Relaxed structures: InGaPAs

One point defect at a time was put into InGaPAs: Ga vacancy; In vacancy. The perfect cell has 28 atoms. Its lattice was held, and the atoms relaxed.

InGaPAs (R3m), relaxed in PBE+D3(BJ) (SIESTA):
{"group": "R3m", "cell": {"a": 4.101, "c": 20.286}, "sites": [["As", "3a", 0, 0, 0.1191], ["Ga", "3a", 0, 0, 0.9976], ["In", "3a", 0, 0, 0.5036], ["P", "3a", 0, 0, 0.6298]]}

A neutral Ga vacancy in InGaPAs (R3m), 28-atom cell, relaxed in PBEsol (VASP):
{"group": "R3", "cell": {"a": 10.765, "c": 20.127}, "sites": [["As", "3a", 0, 0, 0.8677], ["As", "9b", 0.0633, 0.2574, 0.6473], ["As", "9b", 0.1468, 0.7329, 0.9842], ["Ga", "9b", 0.0482, 0.2422, 0.5253], ["Ga", "9b", 0.1461, 0.7176, 0.8624], ["In", "3a", 0, 0, 0.3656], ["In", "9b", 0.0348, 0.1837, 0.0309], ["In", "9b", 0.1505, 0.7268, 0.36], ["P", "3a", 0, 0, 0.493], ["P", "9b", 0.0497, 0.2357, 0.1581], ["P", "9b", 0.146, 0.7124, 0.488]]}

A neutral Ga vacancy in InGaPAs (R3m), 28-atom cell, relaxed in PBE+D3(BJ) (SIESTA):
{"group": "R3", "cell": {"a": 10.851, "c": 20.286}, "sites": [["As", "3a", 0, 0, 0.1315], ["As", "9b", 0.0661, 0.8137, 0.6823], ["As", "9b", 0.1397, 0.4093, 0.0194], ["Ga", "9b", 0.0508, 0.8128, 0.8043], ["Ga", "9b", 0.1392, 0.4242, 0.1416], ["In", "3a", 0, 0, 0.6339], ["In", "9b", 0.0607, 0.8177, 0.3063], ["In", "9b", 0.1833, 0.0346, 0.9695], ["P", "3a", 0, 0, 0.5067], ["P", "9b", 0.0454, 0.8125, 0.1785], ["P", "9b", 0.1472, 0.4308, 0.5089]]}

A neutral In vacancy in InGaPAs (R3m), 28-atom cell, spin-polarized, relaxed in PBEsol (VASP):
{"group": "R3", "cell": {"a": 10.765, "c": 20.127}, "sites": [["As", "3a", 0, 0, 0.2629], ["As", "9b", 0.0546, 0.2414, 0.9294], ["As", "9b", 0.1791, 0.1471, 0.5983], ["Ga", "3a", 0, 0, 0.14], ["Ga", "9b", 0.0453, 0.229, 0.806], ["Ga", "9b", 0.1466, 0.7132, 0.1428], ["In", "9b", 0.0673, 0.2553, 0.3102], ["In", "9b", 0.1369, 0.7241, 0.6468], ["P", "3a", 0, 0, 0.7637], ["P", "9b", 0.0491, 0.241, 0.4376], ["P", "9b", 0.1397, 0.7135, 0.7746]]}

A neutral In vacancy in InGaPAs (R3m), 28-atom cell, spin-polarized, relaxed in PBE+D3(BJ) (SIESTA):
{"group": "R3", "cell": {"a": 10.851, "c": 20.286}, "sites": [["As", "3a", 0, 0, 0.7371], ["As", "9b", 0.0318, 0.8522, 0.4012], ["As", "9b", 0.1466, 0.4256, 0.7375], ["Ga", "3a", 0, 0, 0.8601], ["Ga", "9b", 0.0464, 0.8132, 0.5236], ["Ga", "9b", 0.1502, 0.4385, 0.8612], ["In", "9b", 0.0571, 0.8039, 0.0195], ["In", "9b", 0.1455, 0.4118, 0.3563], ["P", "3a", 0, 0, 0.2387], ["P", "9b", 0.0469, 0.8063, 0.8919], ["P", "9b", 0.1413, 0.4258, 0.229]]}
